Be2Zn5S4Se3 (R3m)

This crystal was built from Hg2Zn5S4Se3 (R3m; itself made from ZnS by substitution) by replacing Hg by Be.

Method
The DFT code relaxed the cell in r2SCAN, with the DFT code's soft PAW datasets, plane waves to 500 eV, Gaussian smearing of 0.02 eV. That geometry also served for the hybrid HSE06.

Computing times, on virtual CPUs of a shared AMD EPYC server
Method | k-points | One run
r2SCAN | 8×8×8 | 2.2 min on 2 CPUs
HSE06 | 5×5×5 | 73 s on 6 CPUs
B3LYP | 5×5×5 | 78 s on 6 CPUs
One run is the wall time to compute the 14-atom cell from scratch, at fixed geometry with those k-points, plus any analysis of its bands, orbitals and charges, which differs between methods.

The formation energy's elemental references include the S8 molecule. For the thermal conductivity, force constants were fitted to randomly displaced supercells, with k-meshes of their own, for the phonons' Boltzmann equation with three-phonon, four-phonon and isotope scattering. The crystal is perfect, ordered and at its 0 K volume, and conduction and scattering by electrons are left out. With r2SCAN or PBEsol, half of about 90 measured crystals came within a fifth and nine in ten within a factor of 2, not counting the softest and most anharmonic, for which no value is given. A random alloy can conduct several times less than an ordered one, and tens of times less if its masses differ widely. A learned potential lacks long-range dipole forces, and is typically 10 to 25% from DFT.

Properties
Property | r2SCAN | HSE06
Band gap (eV) | 2.31 | 2.88
Formation energy (eV/atom) | −0.938 | n/a
Volume per atom (Å³) | 19.40 | n/a
Mean lattice thermal conductivity at 300 K (W/(m K)) | 10.68 | n/a

In r2SCAN the gap is direct; the valence edge is mainly Se p; the conduction edge is mainly Zn s and S s.

Stability
At 0 K, r2SCAN finds no imaginary vibration at the zone centre.

Structure
{"space_group": "R3m (No. 160, hexagonal axes)", "abc_angstrom": [3.79, 3.79, 65.494], "angles": [90, 90, 120], "sites": [["S", "3a", 0, 0, 0.0314], ["S", "3a", 0, 0, 0.4643], ["S", "3a", 0, 0, 0.942], ["S", "3a", 0, 0, 0.317], ["Zn", "3a", 0, 0, 0.996], ["Zn", "3a", 0, 0, 0.7103], ["Zn", "3a", 0, 0, 0.4289], ["Zn", "3a", 0, 0, 0.8098], ["Zn", "3a", 0, 0, 0.5285], ["Se", "3a", 0, 0, 0.7474], ["Se", "3a", 0, 0, 0.847], ["Se", "3a", 0, 0, 0.5657], ["Be", "3a", 0, 0, 0.91], ["Be", "3a", 0, 0, 0.285]]}